Na2In2TeSe3 (C2)

Na2In2TeSe3 was derived from AgInTe2 (I-42d) by replacing 75% of the Te by Se in an ordered pattern, then replacing Ag by Na.

r2SCAN: meta-GGA DFT (our DFT code), gave the structure
HSE06: hybrid DFT (our DFT code), relaxed for itself
PBEsol: plane-wave DFT (our DFT code), relaxed for itself

Computing times, on virtual CPUs of a shared AMD EPYC server
Method | k-points | One run
r2SCAN (our DFT code) | 6×6×6 | 2.4 min on 2 CPUs
PBEsol (our DFT code) | 6×6×6 | 2 min on 1 CPU
LAK (VASP) | 6×6×6 | not given
SCAN+rVV10 (VASP) | 6×6×6 | not given
HSE06 (our DFT code) | 3×3×3 | 2.8 min on 1 CPU
B1WC (VASP) | 3×3×3 | not given
One run is the wall time to compute the 8-atom cell from scratch, at fixed geometry with those k-points, plus any analysis of its bands, orbitals and charges, which differs between methods. Semilocal runs correct the energies, forces and stresses of HSE06 (our DFT code) for a coarse k-mesh, and a single run's time leaves them out.

The cell's proportions changed by 28% as it relaxed. Spin-orbit coupling is left out of the properties listed below, though the crystal holds Te. The HSE06 k-mesh is coarse, which can put its gap about 0.05 eV off.

The crystal is monoclinic (C2). Its primitive cell in fractional coordinates:
a, b, c = 7.385, 7.215, 7.385 Å; α, β, γ = 123.26°, 125.15°, 83.45°
Na 0.7517 0.2163 0.5016
Na 0.0353 0.0337 0.0354
In 0.2381 0.7547 0.4977
In 0.493 0.4953 0.9835
Te 0.5973 0.625 0.4723
Se 0.3666 0.8338 0.9501
Se 0.1517 0.125 0.5267
Se 0.8663 0.4162 0.0328

Na has 3 Se at 2.87 to 2.90 and 1 Te at 3.11 Å; In has 3 Se at 2.59 to 2.60 and 1 Te at 2.79 Å.

At 0 K, r2SCAN finds no imaginary vibration at the zone centre, though the machine-learned potential MACE-MPA-0 finds a vibration that is very soft or unstable.

Band gap (eV): r2SCAN gives 1.89, HSE06 gives 2.29, PBEsol gives 1.35
Formation energy (eV/atom): r2SCAN gives −0.936, HSE06 gives −0.891, PBEsol gives −0.708
Volume per atom (Å³): r2SCAN gives 32.13, HSE06 gives 32.49, PBEsol gives 31.56
Bulk modulus (GPa): PBEsol gives 22
Harmonic-mean electron mass (m_e): r2SCAN gives 0.237, PBEsol gives 0.193
Harmonic-mean hole mass (m_e): r2SCAN gives 0.54, PBEsol gives 0.44

In r2SCAN the gap is direct; the valence edge is mainly Se p and Te p.